Relaxed structures: Hf3Rh2PdGaAl2

In Hf3Rh2PdGaAl2, one Rh atom in 6 was replaced by Mn or Co. All runs used one cell of 27 atoms, in which the atoms and the lattice relaxed.

Hf3Rh2PdGaAl2 (Cm), relaxed in r2SCAN:
{"group": "Cm", "cell": {"a": 7.264, "b": 12.447, "c": 3.359, "beta": 90.0}, "sites": [["Al", "4b", 0.2736, 0.131, 0.5], ["Ga", "2a", 0.178, 0.5, 0.5001], ["Hf", "2a", 0.0013, 0, 0], ["Hf", "4b", 0.1099, 0.2991, 0], ["Pd", "2a", 0.4086, 0, 0.0001], ["Rh", "4b", 0.4107, 0.3313, 0.4999]]}

Hf3Rh2PdGaAl2 (Cm), relaxed in PBEsol:
{"group": "Cm", "cell": {"a": 7.211, "b": 12.372, "c": 3.353, "beta": 90.0}, "sites": [["Al", "4b", 0.2735, 0.1314, 0.5], ["Ga", "2a", 0.1783, 0.5, 0.5001], ["Hf", "2a", 0.0015, 0, 0], ["Hf", "4b", 0.1099, 0.2997, 0], ["Pd", "2a", 0.4084, 0, 0.0001], ["Rh", "4b", 0.4107, 0.3314, 0.4999]]}

Hf3Rh2PdGaAl2 (started in Cm), relaxed in r2SCAN+rVV10:
{"group": "Amm2", "cell": {"a": 3.336, "b": 12.434, "c": 7.256}, "sites": [["Al", "4e", 0.5, 0.1313, 0.2733], ["Ga", "2b", 0.5, 0, 0.6786], ["Hf", "2a", 0, 0, 0.002], ["Hf", "4d", 0, 0.2003, 0.6095], ["Pd", "2a", 0, 0, 0.4088], ["Rh", "4e", 0.5, 0.1686, 0.9107]]}

Hf3Rh2PdGaAl2 (started in Cm), relaxed in HSE06:
{"group": "Amm2", "cell": {"a": 3.251, "b": 12.645, "c": 7.362}, "sites": [["Al", "4e", 0.5, 0.1331, 0.2728], ["Ga", "2b", 0.5, 0, 0.6807], ["Hf", "2a", 0, 0, 0.0064], ["Hf", "4d", 0, 0.1982, 0.607], ["Pd", "2a", 0, 0, 0.4075], ["Rh", "4e", 0.5, 0.1687, 0.9111]]}

Mn substituting for Rh in Hf3Rh2PdGaAl2 (Cm), 1 in 6, relaxed in r2SCAN:
27
Lattice="-3.2818 6.2677 -3.6495 3.2818 6.2695 3.6528 3.2823 -0.0019 -7.3027" pbc="T T T"
Ga 1.657 6.243 -8.609
Mn 1.648 2.105 -6.647
Pd -0.002 6.237 -6.631
Pd 3.286 6.283 -6.605
Rh 1.641 10.413 -6.64
Al 1.663 4.568 -5.657
Al 1.607 7.934 -5.646
Hf 3.267 2.467 -4.511
Hf 3.303 9.987 -4.389
Hf -0.001 6.229 -3.697
Hf 3.3 6.337 -3.668
Rh -1.64 4.151 -3.011
Rh 1.646 4.157 -2.994
Rh -1.597 8.381 -2.994
Rh 1.595 8.381 -2.997
Al 1.652 1.665 -2.007
Al 1.599 10.882 -1.981
Ga 1.607 6.26 -1.319
Ga 4.936 6.305 -1.344
Hf 3.299 8.755 -0.867
Hf 3.281 3.808 -0.818
Hf -0.001 8.762 -0.752
Hf -0.017 3.732 -0.734
Hf -0.015 0.067 -0.016
Pd 3.275 6.289 0.645
Al 1.657 4.621 1.68
Al 1.661 7.942 1.708

Mn substituting for Rh in Hf3Rh2PdGaAl2 (Cm), 1 in 6, relaxed in PBEsol:
27
Lattice="-3.2773 6.2272 -3.6214 3.2774 6.2297 3.6256 3.2778 -0.0025 -7.2474" pbc="T T T"
Ga 1.658 6.201 -8.547
Mn 1.647 2.09 -6.596
Pd 0 6.194 -6.579
Pd 3.28 6.241 -6.55
Rh 1.64 10.349 -6.587
Al 1.663 4.533 -5.612
Al 1.601 7.888 -5.601
Hf 3.265 2.446 -4.48
Hf 3.298 9.923 -4.355
Hf -0.002 6.184 -3.672
Hf 3.295 6.3 -3.637
Rh -1.638 4.122 -2.987
Rh 1.645 4.133 -2.974
Rh -1.588 8.326 -2.972
Rh 1.584 8.327 -2.973
Al 1.654 1.66 -1.994
Al 1.593 10.807 -1.966
Ga 1.6 6.222 -1.31
Ga 4.931 6.264 -1.333
Hf 3.294 8.696 -0.862
Hf 3.275 3.794 -0.813
Hf -0.015 3.709 -0.727
Hf -0.002 8.701 -0.741
Hf -0.013 0.071 -0.014
Pd 3.27 6.251 0.641
Al 1.657 4.588 1.67
Al 1.658 7.895 1.694

Mn substituting for Rh in Hf3Rh2PdGaAl2 (Cm), 1 in 6, relaxed in r2SCAN+rVV10:
27
Lattice="-3.267 6.254 -3.6409 3.267 6.2559 3.6443 3.2675 -0.002 -7.2857" pbc="T T T"
Ga 1.65 6.229 -8.591
Mn 1.641 2.1 -6.632
Pd -0.002 6.223 -6.617
Pd 3.271 6.269 -6.59
Rh 1.634 10.392 -6.624
Al 1.656 4.556 -5.642
Al 1.598 7.919 -5.631
Hf 3.253 2.458 -4.5
Hf 3.287 9.968 -4.378
Hf -0.001 6.215 -3.691
Hf 3.284 6.323 -3.661
Rh -1.632 4.142 -3.002
Rh 1.638 4.148 -2.987
Rh -1.589 8.362 -2.987
Rh 1.586 8.362 -2.989
Al 1.646 1.664 -2.002
Al 1.591 10.856 -1.975
Ga 1.599 6.247 -1.318
Ga 4.914 6.29 -1.342
Hf 3.284 8.732 -0.864
Hf 3.266 3.805 -0.814
Hf -0.016 3.728 -0.731
Hf -0.001 8.739 -0.749
Hf -0.014 0.068 -0.018
Pd 3.261 6.277 0.642
Al 1.65 4.609 1.678
Al 1.653 7.927 1.704

Mn substituting for Rh in Hf3Rh2PdGaAl2 (Cm), 1 in 6, relaxed in HSE06 (doubtful: the run may have ended in a false, metastable or unconverged electronic or spin state):
27
Lattice="-3.2616 6.2929 -3.6622 3.2621 6.2954 3.6661 3.2625 -0.0022 -7.329" pbc="T T T"
Ga 1.644 6.27 -8.636
Hf 3.244 0.065 -7.343
Mn 1.639 2.113 -6.678
Rh 1.63 10.456 -6.668
Pd 0.002 6.266 -6.645
Pd 3.265 6.311 -6.624
Al 1.654 4.589 -5.677
Al 1.6 7.971 -5.668
Hf 3.243 2.479 -4.533
Hf 3.284 10.022 -4.403
Hf 0.001 6.256 -3.704
Hf 3.282 6.364 -3.68
Rh -1.628 4.174 -3.028
Rh 1.636 4.178 -3.002
Rh -1.589 8.41 -3.007
Rh 1.588 8.412 -3.009
Al 1.639 1.672 -2.017
Al 1.597 10.925 -1.991
Ga 1.601 6.286 -1.318
Ga 4.908 6.32 -1.336
Hf 3.284 8.791 -0.876
Hf 3.26 3.815 -0.822
Hf 0 8.808 -0.758
Hf -0.019 3.743 -0.734
Pd 3.255 6.312 0.657
Al 1.641 4.638 1.681
Al 1.651 7.975 1.707

Co substituting for Rh in Hf3Rh2PdGaAl2 (Cm), 1 in 6, relaxed in r2SCAN:
27
Lattice="-3.3463 6.202 -3.6177 3.3464 6.2039 3.621 3.347 -0.0019 -7.2393" pbc="T T T"
Ga 1.683 6.178 -8.516
Hf 3.338 0.057 -7.233
Co 1.677 2.088 -6.598
Pd -0.015 6.174 -6.584
Rh 1.675 10.318 -6.583
Pd 3.351 6.203 -6.549
Al 1.682 4.549 -5.618
Al 1.638 7.83 -5.607
Hf 3.335 2.481 -4.473
Hf 3.363 9.859 -4.373
Hf -0.005 6.163 -3.641
Hf 3.362 6.255 -3.617
Rh -1.677 4.098 -2.967
Rh 1.679 4.114 -2.986
Rh -1.623 8.294 -2.968
Rh 1.623 8.292 -2.972
Al 1.69 1.638 -1.992
Al 1.636 10.777 -1.965
Ga 1.651 6.192 -1.29
Ga 5.029 6.243 -1.318
Hf 3.347 3.752 -0.818
Hf -0.002 8.685 -0.75
Hf 3.361 8.693 -0.85
Hf -0.014 3.67 -0.748
Pd 3.355 6.228 0.644
Al 1.7 4.59 1.655
Al 1.691 7.833 1.674

Co substituting for Rh in Hf3Rh2PdGaAl2 (Cm), 1 in 6, relaxed in PBEsol:
27
Lattice="-3.3427 6.1622 -3.5902 3.3428 6.1644 3.594 3.3433 -0.0022 -7.1846" pbc="T T T"
Ga 1.683 6.139 -8.453
Hf 3.336 0.058 -7.177
Co 1.674 2.073 -6.547
Pd -0.016 6.133 -6.534
Pd 3.347 6.162 -6.498
Rh 1.674 10.253 -6.532
Al 1.68 4.515 -5.576
Al 1.633 7.782 -5.563
Hf 3.333 2.46 -4.442
Hf 3.357 9.799 -4.34
Hf -0.006 6.117 -3.615
Hf 3.357 6.217 -3.588
Rh 1.679 4.088 -2.962
Rh -1.677 4.073 -2.943
Rh -1.612 8.24 -2.945
Rh 1.613 8.237 -2.949
Al 1.691 1.633 -1.977
Al 1.632 10.702 -1.951
Ga 1.647 6.155 -1.281
Ga 5.024 6.204 -1.309
Hf 3.344 3.738 -0.815
Hf 3.357 8.634 -0.845
Hf -0.012 3.649 -0.743
Hf -0.002 8.625 -0.739
Pd 3.352 6.191 0.641
Al 1.7 4.556 1.643
Al 1.689 7.786 1.663

Co substituting for Rh in Hf3Rh2PdGaAl2 (Cm), 1 in 6, relaxed in r2SCAN+rVV10:
27
Lattice="-3.3258 6.1926 -3.6122 3.3259 6.1947 3.6159 3.3264 -0.0021 -7.2285" pbc="T T T"
Ga 1.674 6.168 -8.506
Hf 3.318 0.057 -7.225
Co 1.667 2.084 -6.587
Pd -0.015 6.165 -6.576
Rh 1.665 10.303 -6.572
Pd 3.331 6.194 -6.54
Al 1.672 4.539 -5.607
Al 1.627 7.821 -5.597
Hf 3.315 2.47 -4.465
Hf 3.341 9.85 -4.364
Hf -0.005 6.155 -3.64
Hf 3.341 6.247 -3.614
Rh -1.666 4.092 -2.962
Rh 1.668 4.108 -2.981
Rh -1.612 8.281 -2.962
Rh 1.612 8.279 -2.966
Al 1.68 1.639 -1.988
Al 1.625 10.758 -1.96
Ga 1.639 6.183 -1.291
Ga 4.999 6.233 -1.319
Hf 3.327 3.752 -0.814
Hf 3.34 8.673 -0.848
Hf -0.013 3.669 -0.744
Hf -0.002 8.666 -0.747
Pd 3.334 6.219 0.642
Al 1.691 4.58 1.656
Al 1.681 7.825 1.674

Co substituting for Rh in Hf3Rh2PdGaAl2 (Cm), 1 in 6, relaxed in HSE06:
27
Lattice="-3.2391 6.3028 -3.6684 3.239 6.3046 3.6716 3.2394 -0.0019 -7.3404" pbc="T T T"
Ga 1.628 6.284 -8.663
Co 1.623 2.121 -6.69
Pd -0.004 6.286 -6.663
Rh 1.62 10.485 -6.679
Pd 3.238 6.304 -6.643
Al 1.628 4.608 -5.68
Al 1.597 7.986 -5.675
Hf 3.233 2.49 -4.498
Hf 3.253 10.067 -4.426
Hf -0.003 6.281 -3.726
Hf 3.25 6.345 -3.701
Rh -1.618 4.167 -3.012
Rh 1.62 4.179 -3.026
Rh -1.599 8.43 -3.012
Rh 1.597 8.428 -3.013
Al 1.63 1.687 -2.015
Al 1.597 10.928 -1.993
Ga 1.6 6.296 -1.326
Ga 4.869 6.325 -1.34
Hf 3.237 3.829 -0.8
Hf -0.002 8.8 -0.758
Hf 3.249 8.798 -0.829
Hf -0.011 3.771 -0.75
Hf -0.007 0.044 -0.035
Pd 3.243 6.317 0.669
Al 1.633 4.637 1.682
Al 1.631 7.983 1.685
